Relaxed structures: TiTaGe

Films of TiTaGe with (001) faces were cut to different thicknesses. Each has the bulk's composition, and bare surfaces. Indices refer to the conventional cell of the ordered crystal (I4/mmm). The in-plane lattice was held at the bulk's, and all atoms relaxed.

TiTaGe (I4/mmm), relaxed in r2SCAN+SOC:
{"group": "I4/mmm", "cell": {"a": 3.798, "c": 14.169}, "sites": [["Ge", "4e", 0, 0, 0.3574], ["Ta", "4c", 0, 0.5, 0], ["Ti", "4e", 0, 0, 0.173]]}

The (001) surface of TiTaGe (I4/mmm), 7.1 Å film, relaxed in r2SCAN:
6
Lattice="3.7963 0 0 0 3.7963 0 0 0 17.8978" pbc="T T F"
Ti 1.898 1.898 6.714
Ge 0 0 6.846
Ta 1.898 0 8.949
Ta 0 1.898 8.949
Ge 0 0 11.052
Ti 1.898 1.898 11.184

The (001) surface of TiTaGe (I4/mmm), 7.1 Å film, relaxed in PBEsol:
6
Lattice="3.7664 0 0 0 3.7664 0 0 0 17.8978" pbc="T T F"
Ti 1.883 1.883 6.724
Ge 0 0 6.852
Ta 1.883 0 8.949
Ta 0 1.883 8.949
Ge 0 0 11.045
Ti 1.883 1.883 11.174

The (001) surface of TiTaGe (I4/mmm), 7.1 Å film, relaxed in r2SCAN+SOC:
6
Lattice="3.7979 0 0 0 3.7979 0 0 0 17.8978" pbc="T T F"
Ti 1.899 1.899 6.717
Ge 0 0 6.849
Ta 1.899 0 8.949
Ta 0 1.899 8.949
Ge 0 0 11.048
Ti 1.899 1.899 11.181

The (001) surface of TiTaGe (I4/mmm), 14.1 Å film, relaxed in r2SCAN:
12
Lattice="3.7963 0 0 0 3.7963 0 0 0 24.9583" pbc="T T F"
Ti 1.898 1.898 6.712
Ge 0 0 6.848
Ta 1.898 0 8.945
Ta 0 1.898 8.945
Ge 0 0 10.977
Ti 1.898 1.898 11.358
Ti 0 0 13.6
Ge 1.898 1.898 13.981
Ta 1.898 0 16.014
Ta 0 1.898 16.014
Ge 1.898 1.898 18.11
Ti 0 0 18.246

The (001) surface of TiTaGe (I4/mmm), 14.1 Å film, relaxed in PBEsol:
12
Lattice="3.7664 0 0 0 3.7664 0 0 0 24.9583" pbc="T T F"
Ti 1.883 1.883 6.736
Ge 0 0 6.865
Ta 1.883 0 8.96
Ta 0 1.883 8.96
Ge 0 0 10.987
Ti 1.883 1.883 11.366
Ti 0 0 13.592
Ge 1.883 1.883 13.972
Ta 1.883 0 15.998
Ta 0 1.883 15.998
Ge 1.883 1.883 18.093
Ti 0 0 18.222

The (001) surface of TiTaGe (I4/mmm), 14.1 Å film, relaxed in r2SCAN+SOC:
12
Lattice="3.7979 0 0 0 3.7979 0 0 0 24.9583" pbc="T T F"
Ti 1.899 1.899 6.72
Ge 0 0 6.856
Ta 1.899 0 8.948
Ta 0 1.899 8.948
Ge 0 0 10.977
Ti 1.899 1.899 11.358
Ti 0 0 13.6
Ge 1.899 1.899 13.981
Ta 1.899 0 16.01
Ta 0 1.899 16.01
Ge 1.899 1.899 18.102
Ti 0 0 18.239

The (001) surface of TiTaGe (I4/mmm), 21.2 Å film, relaxed in r2SCAN:
18
Lattice="3.7963 0 0 0 3.7963 0 0 0 32.0188" pbc="T T F"
Ti 1.898 1.898 6.703
Ge 0 0 6.839
Ta 1.898 0 8.933
Ta 0 1.898 8.933
Ge 0 0 10.964
Ti 1.898 1.898 11.358
Ti 0 0 13.576
Ge 1.898 1.898 13.981
Ta 1.898 0 16.009
Ta 0 1.898 16.009
Ge 1.898 1.898 18.038
Ti 0 0 18.442
Ti 1.898 1.898 20.661
Ge 0 0 21.055
Ta 1.898 0 23.086
Ta 0 1.898 23.086
Ge 0 0 25.18
Ti 1.898 1.898 25.316

The (001) surface of TiTaGe (I4/mmm), 21.2 Å film, relaxed in PBEsol:
18
Lattice="3.7664 0 0 0 3.7664 0 0 0 32.0188" pbc="T T F"
Ti 1.883 1.883 6.746
Ge 0 0 6.872
Ta 1.883 0 8.966
Ta 0 1.883 8.966
Ge 0 0 10.991
Ti 1.883 1.883 11.384
Ti 0 0 13.586
Ge 1.883 1.883 13.987
Ta 1.883 0 16.009
Ta 0 1.883 16.009
Ge 1.883 1.883 18.031
Ti 0 0 18.432
Ti 1.883 1.883 20.635
Ge 0 0 21.027
Ta 1.883 0 23.053
Ta 0 1.883 23.053
Ge 0 0 25.147
Ti 1.883 1.883 25.273

The (001) surface of TiTaGe (I4/mmm), 21.2 Å film, relaxed in r2SCAN+SOC:
18
Lattice="3.7979 0 0 0 3.7979 0 0 0 32.0188" pbc="T T F"
Ti 1.899 1.899 6.713
Ge 0 0 6.849
Ta 1.899 0 8.939
Ta 0 1.899 8.939
Ge 0 0 10.967
Ti 1.899 1.899 11.361
Ti 0 0 13.58
Ge 1.899 1.899 13.985
Ta 1.899 0 16.009
Ta 0 1.899 16.009
Ge 1.899 1.899 18.034
Ti 0 0 18.439
Ti 1.899 1.899 20.658
Ge 0 0 21.052
Ta 1.899 0 23.08
Ta 0 1.899 23.08
Ge 0 0 25.17
Ti 1.899 1.899 25.306
